Relaxed structures: TiTaC2

One point defect at a time was put into TiTaC2: Ti vacancy; Ta-on-Ti antisite; N interstitial. The perfect cell has 28 atoms. Its lattice was held, and the atoms relaxed.

A neutral Ta-on-Ti antisite in TiTaC2 (R-3m), 28-atom cell, relaxed in PBEsol (VASP):
{"group": "R-3", "cell": {"a": 8.193, "c": 15.12}, "sites": [["C", "6c", 0, 0, 0.2516], ["C", "18f", 0.0474, 0.8095, 0.4151], ["C", "18f", 0.0481, 0.808, 0.9178], ["Ta", "3a", 0, 0, 0], ["Ta", "3b", 0, 0, 0.5], ["Ta", "18f", 0.0474, 0.8082, 0.1675], ["Ti", "18f", 0.0466, 0.81, 0.6665]]}

A neutral N interstitial in TiTaC2 (R-3m), 28-atom cell, relaxed in PBEsol (VASP):
29
Lattice="4.6448 -0.8939 -5.0399 -3.0965 -3.5755 -5.0399 -1.5483 4.4694 -5.0399" pbc="T T T"
C -0.015 -0.012 -11.354
Ti -1.424 0.894 -10.18
Ti -0.064 -1.796 -10.094
Ti 1.507 0.887 -10.087
N -3.139 0.729 -9.372
C -0.073 -3.569 -8.872
C -1.53 -0.946 -8.851
C 1.49 -0.888 -8.871
C -0.043 1.801 -8.873
C 2.976 1.737 -8.846
C -3.162 1.932 -8.82
Ta -1.595 -2.683 -7.579
Ta 1.463 -2.628 -7.576
Ta -0.067 0.004 -7.599
Ta 3.028 0.008 -7.597
Ta 1.506 2.676 -7.591
Ta -3.144 -0.044 -7.502
Ta -1.565 2.721 -7.544
C -0.038 3.559 -6.394
C -3.16 -1.805 -6.283
C -0.061 -1.781 -6.286
C 3.011 -1.791 -6.325
C -1.598 0.906 -6.288
C 1.486 0.898 -6.295
Ti 1.476 -0.887 -5.064
Ti 4.414 -0.889 -5.117
Ti -1.588 -0.809 -5.075
Ti -0.037 1.757 -5.071
C -0.052 0.018 -3.831
